Trigonal Li2PtBr6 from first principles

The starting structure is a calculated one, made by putting other elements into a structure from the Materials Project or the Crystallography Open Database and relaxing it with the learned potential PET-OMat.

How was it computed?
The geometry is from HSE06+D3 (VASP, 520 eV cutoff) under symmetry constraints. Single-point runs followed with mBEEF (VASP). Values from r2SCAN+D3(BJ) (our DFT code) and the machine-learned potential MACE-MPA-0+D3(BJ) follow a separate relaxation.

Computing times, on virtual CPUs of a shared AMD EPYC server
Method | k-points | One run
HSE06+D3 (VASP) | 3×3×3 | not given
r2SCAN+D3(BJ) (our DFT code) | 5×5×4 | 25 s on 1 CPU
mBEEF (VASP) | 5×5×4 | not given
r2SCAN+rVV10 (VASP) | 5×5×4 | not given
HSE12s (VASP) | 3×3×3 | not given
MACE-MPA-0+D3(BJ) | n/a | under 1 s on 1 CPU
One run is the wall time to compute the 9-atom cell from scratch, at fixed geometry with those k-points, plus any analysis of its bands, orbitals and charges, which differs between methods. Semilocal runs correct the energies, forces and stresses of HSE06+D3 (VASP) and HSE12s (VASP) for a coarse k-mesh, and a single run's time leaves them out.

Spin-orbit coupling is left out of the properties listed below, though the crystal holds Pt. The formation energy's elemental references include the Br2 molecule. HSE06+D3 (VASP): In tests on layered crystals, this functional mostly had a layer's own lattice within 1%, but put the layers 2 to 3% too far apart. mBEEF is a meta-GGA that was fitted to molecules, solids and adsorption together. mBEEF typically makes a semiconductor's gap 0.5 eV too narrow. The HSE06+D3 k-mesh is coarse, which can put its gap about 0.05 eV off.

Where are the atoms?
The crystal is trigonal, P-31m (No. 162), with a = 6.537 Å, c = 6.434 Å. Its sites are Li 2c (1/3, 2/3, 0); Br 6k (0, 0.3078, 0.223); Pt 1a (0, 0, 0). Li has 6 Br at 2.68 Å; Pt has 6 Br at 2.47 Å.

What does the calculation predict?
Property | Method and value
Band gap (eV) | HSE06+D3 gives 2.89, r2SCAN+D3(BJ) gives 1.85, mBEEF gives 2.20
Formation energy (eV/atom) | r2SCAN+D3(BJ) gives −1.184, MACE-MPA-0+D3(BJ) gives −1.134
Volume per atom (Å³) | HSE06+D3 gives 26.46, r2SCAN+D3(BJ) gives 25.58, MACE-MPA-0+D3(BJ) gives 25.30
Bulk modulus (GPa) | MACE-MPA-0+D3(BJ) gives 14
Harmonic-mean electron mass (m_e) | r2SCAN+D3(BJ) gives 1.877, mBEEF gives 2.056
Harmonic-mean hole mass (m_e) | r2SCAN+D3(BJ) gives 1.66, mBEEF gives 1.88
Shear modulus (GPa) | MACE-MPA-0+D3(BJ) gives 5

In HSE06+D3 the gap is indirect.

What is known of its stability?
At 0 K, rVV10 in our DFT code finds no imaginary vibration at the zone centre.